Relaxed structures: CaCoNiAs2

In CaCoNiAs2, every As atom was replaced by P, Sb or Bi. Each began in the structure of CaCoNiAs2, and the atoms and the lattice relaxed within its symmetry.

CaCoNiP2 (I-4m2), held on the lattice of CaCoNiAs2, relaxed in PBEsol (VASP):
{"group": "I-4m2", "cell": {"a": 3.987, "c": 10.021}, "sites": [["Ca", "2a", 0, 0, 0], ["Co", "2c", 0, 0.5, 0.25], ["Ni", "2d", 0, 0.5, 0.75], ["P", "4e", 0, 0, 0.3561]]}
